Relaxed structures: MnCoAs

Biaxial strain was applied to MnCoAs in the (001) plane. Positive strain is tensile. Indices refer to the conventional cell of the ordered crystal (P4/nmm). The atoms and the rest of the lattice relaxed, so that the only stress is the imposed one.

MnCoAs (P4/nmm), spin-polarized, relaxed in PBEsol (Quantum ESPRESSO):
{"group": "P4/nmm", "origin": 2, "cell": {"a": 3.584, "c": 5.899}, "sites": [["As", "2c", 0.25, 0.25, 0.2552], ["Co", "2a", 0.25, 0.75, 0], ["Mn", "2c", 0.25, 0.25, 0.6642]]}

MnCoAs (P4/nmm), -1% biaxial strain in the (001) plane, spin-polarized, relaxed in PBEsol (Quantum ESPRESSO):
{"group": "P4/nmm", "origin": 2, "cell": {"a": 3.548, "c": 5.936}, "sites": [["As", "2c", 0.25, 0.25, 0.2551], ["Co", "2a", 0.25, 0.75, 0], ["Mn", "2c", 0.25, 0.25, 0.6611]]}

MnCoAs (P4/nmm), +1% biaxial strain in the (001) plane, spin-polarized, relaxed in PBEsol (Quantum ESPRESSO):
{"group": "P4/nmm", "origin": 2, "cell": {"a": 3.619, "c": 5.865}, "sites": [["As", "2c", 0.25, 0.25, 0.2549], ["Co", "2a", 0.25, 0.75, 0], ["Mn", "2c", 0.25, 0.25, 0.6667]]}

MnCoAs (P4/nmm), +2% biaxial strain in the (001) plane, spin-polarized, relaxed in PBEsol (Quantum ESPRESSO):
{"group": "P4/nmm", "origin": 2, "cell": {"a": 3.655, "c": 5.828}, "sites": [["As", "2c", 0.25, 0.25, 0.2547], ["Co", "2a", 0.25, 0.75, 0], ["Mn", "2c", 0.25, 0.25, 0.6693]]}

MnCoAs (P4/nmm), +2% biaxial strain in the (001) plane, other dimensions held, spin-polarized, relaxed in PBEsol (Quantum ESPRESSO):
{"group": "P4/nmm", "origin": 2, "cell": {"a": 3.655, "c": 5.899}, "sites": [["As", "2c", 0.25, 0.25, 0.2536], ["Co", "2a", 0.25, 0.75, 0], ["Mn", "2c", 0.25, 0.25, 0.6681]]}
